Monoclinic Sn2PbSi5 from first principles

Sn2PbSi5 was modelled from Sn2GeSi5 (Cm; itself made from GeSi7 by substitution) by replacing Ge by Pb.

How was it computed?
PBE: plane-wave DFT, gave the structure
MACE-MPA-0: machine-learned potential, relaxed for itself
r2SCAN: meta-GGA DFT, relaxed for itself

Computing times, on virtual CPUs of a shared Intel Xeon (Granite Rapids) server
Method | k-points | One run
PBE | 7×7×7 | 3.7 min on 1 CPU
r2SCAN | 7×7×7 | 2 min on 2 CPUs
MACE-MPA-0 | n/a | under 1 s on 1 CPU
One run is the wall time to compute the 8-atom cell from scratch, at fixed geometry with those k-points, plus any analysis of its bands, orbitals and charges, which differs between methods.

The density of states is a broadened average over interpolated bands, and can be 20% or more from the value at the Fermi level itself.

What does the calculation predict?
Property | Method and value
Formation energy (eV/atom) | PBE gives 0.239, MACE-MPA-0 gives 0.215, r2SCAN gives 0.228
Volume per atom (Å³) | PBE gives 26.29, MACE-MPA-0 gives 26.13, r2SCAN gives 25.65
Bulk modulus (GPa) | PBE gives 57, MACE-MPA-0 gives 55
Density of states at E_F (states/eV per atom) | PBE gives 0.07, r2SCAN gives 0.03
Shear modulus (GPa) | PBE gives 35, MACE-MPA-0 gives 19
Highest phonon at Γ (cm⁻¹) | PBE gives 402, MACE-MPA-0 gives 378

It has no band gap in PBE.

What is known of its stability?
At 0 K, PBE finds no imaginary vibration at the zone centre. In PBE it is unstable against its elements.

Where are the atoms?
data_Sn2PbSi5
_symmetry_space_group_name_H-M 'Cm'
_symmetry_Int_Tables_number 8
_cell_length_a 8.309
_cell_length_b 8.424
_cell_length_c 6.011
_cell_angle_alpha 90
_cell_angle_beta 90.18
_cell_angle_gamma 90
loop_
_atom_site_label
_atom_site_fract_x
_atom_site_fract_y
_atom_site_fract_z
Si1 0.0003 0.2531 0.7228
Si2 0.2498 0.2629 0.5096
Si3 0.7466 0 0.2785
Pb1 0.9908 0 0.988
Sn1 0.5088 0 0.9873
Sn2 0.2537 0 0.2816